Computed properties of Ni9AgAu2C3 (P-3m1)

This crystal was derived from Ni3AuO (Pm-3m) by replacing O by C, then replacing 33.3% of the Au by Ag in an ordered pattern.

VASP relaxed the cell in PBEsol, with PBE PAW potentials (C, Ni, Ag, Au), a 520 eV cutoff, Gaussian smearing of 0.1 eV. A copy was also relaxed with the machine-learned potential SevenNet-0 and r2SCAN (VASP).

Computing times, on virtual CPUs of a shared Intel Xeon server
Method | k-points | One run
PBEsol (VASP) | 6×6×5 | 2.3 min on 8 CPUs
r2SCAN (VASP) | 6×6×5 | 3.6 min on 16 CPUs
SevenNet-0 | n/a | under 1 s on 1 CPU
One run is the wall time to compute the 15-atom cell from scratch, at fixed geometry with those k-points, plus any analysis of its bands, orbitals and charges, which differs between methods.

The formation energy's elemental references include diamond-cubic C. The spins were started parallel, and another order may lie lower.

The crystal is trigonal (P-3m1). Its primitive cell in POSCAR format:
Ni9AgAu2C3
1.0
2.6778 3.787 2.6778
2.6778 3.787 -2.6778
-5.3585 3.789 0
C Ni Ag Au
3 9 1 2
Direct
0.3333 0.3333 0.8341
0.6667 0.6667 0.1659
0 0 0.5
0 0.5 0
0.3347 0.8327 0.3347
0.6653 0.1673 0.6653
0.5 0 0
0.8327 0.3347 0.3347
0.1673 0.6653 0.6653
0.1673 0.1673 0.6653
0.5 0.5 0
0.8327 0.8327 0.3347
0 0 0
0.3333 0.3333 0.3304
0.6667 0.6667 0.6696

At 0 K, SevenNet-0 finds no imaginary vibration in a supercell of 60 atoms. In PBEsol it is unstable against its elements.

Property | PBEsol | SevenNet-0 | r2SCAN
Formation energy (eV/atom) | 0.070 | 0.064 | n/a
Spin moment per atom (μB) | 0.11 | n/a | 0.19
Volume per atom (Å³) | 10.87 | 11.37 | n/a
Bulk modulus (GPa) | n/a | 185 | n/a

It has no band gap in PBEsol, and the states at the Fermi level are mainly Ni d.